Computed properties of Cu21Si2Ge (Immm)

This crystal was modelled from Cu7Si (Fm-3m) by replacing 33.3% of the Si by Ge in an ordered pattern.

We optimised the atoms and lattice with plane-wave r2SCAN in our DFT code, keeping the symmetry. For comparison we relaxed it with the hybrid HSE06 (our DFT code) and PBEsol (our DFT code).

Computing times, on virtual CPUs of a shared AMD EPYC server
Method | k-points | One run
r2SCAN (our DFT code) | 6×6×6 | 2.7 min on 2 CPUs
r2SCAN (GPAW) | 6×6×6 | not given
PBEsol (our DFT code) | 6×6×6 | 2.5 min on 2 CPUs
r2SCAN+rVV10 (our DFT code) | 6×6×6 | 1.7 min on 2 CPUs
HSE06 (our DFT code) | 6×6×6 | 2.6 min on 16 CPUs
One run is the wall time to compute the 24-atom cell from scratch, at fixed geometry with those k-points, plus any analysis of its bands, orbitals and charges, which differs between methods.

HSE06 tends to make a metal's bands too wide and its moments too large, so a GGA is often nearer to measurement. The density of states is a broadened average over interpolated bands, and can be 20% or more from the value at the Fermi level itself.

Property | Method and value
Formation energy (eV/atom) | r2SCAN gives −0.022, HSE06 gives −0.033, PBEsol gives −0.048
Volume per atom (Å³) | r2SCAN gives 11.63, HSE06 gives 12.06, PBEsol gives 11.51
Bulk modulus (GPa) | PBEsol gives 167
Density of states within 0.4 eV of E_F (states/eV per atom) | r2SCAN gives 0.27, HSE06 gives 0.20, PBEsol gives 0.29
Shear modulus (GPa) | PBEsol gives 56
Debye temperature from elasticity (K) | PBEsol gives 373

It has no band gap in r2SCAN. It has none in HSE06 either.

At 0 K, PBEsol finds no imaginary vibration at the zone centre.

{"space_group": "Immm (No. 71)", "abc_angstrom": [5.081, 7.205, 15.244], "angles": [90, 90, 90], "sites": [["Ge", "2d", 0, 0.5, 0], ["Si", "4j", 0.5, 0, 0.1672], ["Cu", "2a", 0, 0, 0], ["Cu", "4i", 0, 0, 0.3339], ["Cu", "2b", 0.5, 0, 0], ["Cu", "4j", 0, 0.5, 0.1687], ["Cu", "16o", 0.2522, 0.2462, 0.0845], ["Cu", "8k", 0.25, 0.25, 0.25], ["Cu", "2c", 0, 0, 0.5], ["Cu", "4i", 0, 0, 0.1675]]}